Orthorhombic VRuC from first principles

The starting structure is that of NbRuB (Pmma), with Nb replaced by V, and B replaced by C.

VASP relaxed the atoms and the lattice in PBE, with PBE PAW potentials (C, V_pv, Ru_pv), a 520 eV cutoff, Gaussian smearing of 0.1 eV and 3×9×4 k-points along the computed cell's own vectors. The spins are collinear and spin–orbit coupling is left out, so no moment has an orbital part. An atom's moment is the part within a sphere round it, so the atoms' moments needn't add up to the cell's.

Computing times, on virtual CPUs of a shared server
Method | k-points | Work | Runs | Total CPU time
PBE (VASP) | 3×9×4 | 1 cell of 18 atoms, relaxed | 4 | 1.8 h
A total includes any relaxation, mostly from another method's geometry, and further runs for band edges, spin states, other properties or references, whose cells and meshes can differ.

The PBE formation energy is against the pure elements, each relaxed by the same method, and has no fitted corrections. In a test on known compounds, such values lay typically 0.05 eV per atom from measured enthalpies, and over 0.18 in one case of ten. It doesn't show whether the crystal is stable against other compounds.

Property | Method and value
Net spin moment of the 18-atom cell | PBE gives 0.00 μB
Formation energy | PBE gives −0.061 eV/atom
Volume | PBE gives 10.54 Å³ per atom

In PBE the state given has no atom with a moment of 0.1 μB or more, and no gap or one of under 0.1 eV. Its spins started with sizes of 2.5 μB on V. The crystal was first relaxed from a start with parallel spins, and two other patterns of signs were then tried at that geometry. Both ended with much the same moments as the first. An order that wasn't tried may lie lower. The relaxation kept the symmetry of the atoms and their starting spins. Any distortions of under 0.02 Å were then averaged out.

The crystal is orthorhombic, Pmma (No. 51), with a = 10.779 Å, b = 2.827 Å, c = 6.225 Å. These and the sites are of the conventional cell, and the computed one has 18 atoms.

Element | Site | Position | Spin moment in PBE (μB)
C | 2e | 3/4, 0, 0.0496 | 0.00
C | 4j | 0.1077, 1/2, 0.4172 | 0.00
V | 4i | 0.0356, 0, 0.6739 | 0.00
V | 2e | 1/4, 0, 0.3365 | 0.00
Ru | 4j | 0.1205, 1/2, 0.0481 | 0.00
Ru | 2f | 1/4, 1/2, 0.6853 | 0.00